W2Zr2S7Se (P3m1)

This crystal was derived from W2Mo2S7Se (P3m1; itself made from WS2 by substitution) by replacing Mo by Zr.

r2SCAN+D3(BJ): meta-GGA DFT (our DFT code), gave the structure
HSE06+D3(BJ): hybrid DFT (our DFT code), relaxed for itself
rVV10: plane-wave DFT (our DFT code), relaxed for itself

Computing times, on virtual CPUs of a shared AMD EPYC server
Method | k-points | One run
r2SCAN+D3(BJ) (our DFT code) | 11×11×1 | 48 s on 1 CPU
rVV10 (our DFT code) | 11×11×1 | 24 s on 1 CPU
r2SCAN (VASP) | 11×11×1 | not given
TM (VASP) | 11×11×1 | not given
HSE06+D3(BJ) (our DFT code) | 10×10×1 | 81 s on 4 CPUs
One run is the wall time to compute the 12-atom cell from scratch, at fixed geometry with those k-points, plus any analysis of its bands, orbitals and charges, which differs between methods.

The formation energy's elemental references include the S8 molecule. HSE06+D3(BJ) (our DFT code): In tests on layered crystals, this functional made a layer's own lattice about 1% too small, and put the layers about 3% too close. HSE06+D3(BJ) tends to make a metal's bands too wide and its moments too large, so a GGA is often nearer to measurement. The density of states is a broadened average over interpolated bands, and can be 20% or more from the value at the Fermi level itself.

{"space_group": "P3m1 (No. 156)", "abc_angstrom": [3.366, 3.366, 24.892], "angles": [90, 90, 120], "sites": [["S", "1a", 0, 0, 0.3179], ["S", "1b", 0.3333, 0.6667, 0.0561], ["S", "1a", 0, 0, 0.4382], ["S", "1a", 0, 0, 0.8133], ["S", "1b", 0.3333, 0.6667, 0.5608], ["S", "1a", 0, 0, 0.9337], ["S", "1b", 0.3333, 0.6667, 0.6908], ["Se", "1b", 0.3333, 0.6667, 0.192], ["Zr", "1a", 0, 0, 0.1197], ["Zr", "1a", 0, 0, 0.6258], ["W", "1b", 0.3333, 0.6667, 0.3781], ["W", "1b", 0.3333, 0.6667, 0.8735]]}

Method | Formation energy (eV/atom) | Volume per atom (Å³) | Bulk modulus (GPa) | Density of states within 0.4 eV of E_F (states/eV per atom)
r2SCAN+D3(BJ) | −1.179 | 20.36 | n/a | 0.26
HSE06+D3(BJ) | −1.172 | 19.07 | n/a | 0.20
rVV10 | −1.056 | 20.95 | 50 | 0.29

It has no band gap in r2SCAN+D3(BJ), and the states at the Fermi level are mainly Zr d. It has none in HSE06+D3(BJ) either.

At 0 K, r2SCAN+D3(BJ) finds no imaginary vibration at the zone centre.